Relaxed structures: SiO2

In SiO2, one Si atom in 12 was replaced by B, Al or Ge. All runs used one cell of 36 atoms, in which the atoms and the lattice relaxed.

B substituting for Si in SiO2 (P6322), 1 in 12, spin-polarized, relaxed in PBEsol:
{"group": "P3", "cell": {"a": 8.647, "c": 8.499}, "sites": [["B", "1b", "1/3", "2/3", 0.0599], ["O", "1a", 0, 0, 0.251], ["O", "1b", "1/3", "2/3", 0.2306], ["O", "1c", "2/3", "1/3", 0.2543], ["O", "3d", 0.0196, 0.3585, 0.7512], ["O", "3d", 0.0657, 0.1992, 0.5053], ["O", "3d", 0.134, 0.5322, 0.4835], ["O", "3d", 0.1941, 0.044, 0.998], ["O", "3d", 0.2132, 0.4859, 0.006], ["O", "3d", 0.4675, 0.1985, 0.508], ["O", "3d", 0.533, 0.1326, 0.0025], ["Si", "1a", 0, 0, 0.0614], ["Si", "1a", 0, 0, 0.4402], ["Si", "1b", "1/3", "2/3", 0.4187], ["Si", "1c", "2/3", "1/3", 0.0648], ["Si", "1c", "2/3", "1/3", 0.4432], ["Si", "3d", 0.0051, 0.3391, 0.5629], ["Si", "3d", 0.0151, 0.3511, 0.9412]]}

Al substituting for Si in SiO2 (P6322), 1 in 12, spin-polarized, relaxed in PBEsol:
{"group": "P3", "cell": {"a": 8.857, "c": 8.633}, "sites": [["Al", "1a", 0, 0, 0.0613], ["O", "1a", 0, 0, 0.2624], ["O", "1b", "1/3", "2/3", 0.2486], ["O", "1c", "2/3", "1/3", 0.2474], ["O", "3d", 0.0022, 0.6524, 0.7493], ["O", "3d", 0.0615, 0.8538, 0.9941], ["O", "3d", 0.1375, 0.5996, 0], ["O", "3d", 0.191, 0.1416, 0.5132], ["O", "3d", 0.1918, 0.717, 0.4967], ["O", "3d", 0.4761, 0.2855, 0.9986], ["O", "3d", 0.5244, 0.3828, 0.4953], ["Si", "1a", 0, 0, 0.4473], ["Si", "1b", "1/3", "2/3", 0.062], ["Si", "1b", "1/3", "2/3", 0.4346], ["Si", "1c", "2/3", "1/3", 0.0607], ["Si", "1c", "2/3", "1/3", 0.4335], ["Si", "3d", 0.0009, 0.6638, 0.5635], ["Si", "3d", 0.0036, 0.6607, 0.9368]]}

Ge substituting for Si in SiO2 (P6322), 1 in 12, relaxed in PBEsol:
{"group": "P3", "cell": {"a": 8.765, "c": 8.644}, "sites": [["Ge", "1a", 0, 0, 0.9394], ["O", "1a", 0, 0, 0.74], ["O", "1b", "1/3", "2/3", 0.7521], ["O", "1c", "2/3", "1/3", 0.7503], ["O", "3d", 0.057, 0.8621, 0.4902], ["O", "3d", 0.1378, 0.6092, 0.5044], ["O", "3d", 0.1946, 0.7238, 0], ["O", "3d", 0.2122, 0.1392, 0.0059], ["O", "3d", 0.3462, 0.3459, 0.2505], ["O", "3d", 0.4711, 0.2757, 0.5017], ["O", "3d", 0.5378, 0.4024, 0.9994], ["Si", "1a", 0, 0, 0.554], ["Si", "1b", "1/3", "2/3", 0.5661], ["Si", "1b", "1/3", "2/3", 0.938], ["Si", "1c", "2/3", "1/3", 0.5642], ["Si", "1c", "2/3", "1/3", 0.9365], ["Si", "3d", 0.3362, 0.336, 0.4364], ["Si", "3d", 0.3419, 0.3397, 0.0645]]}
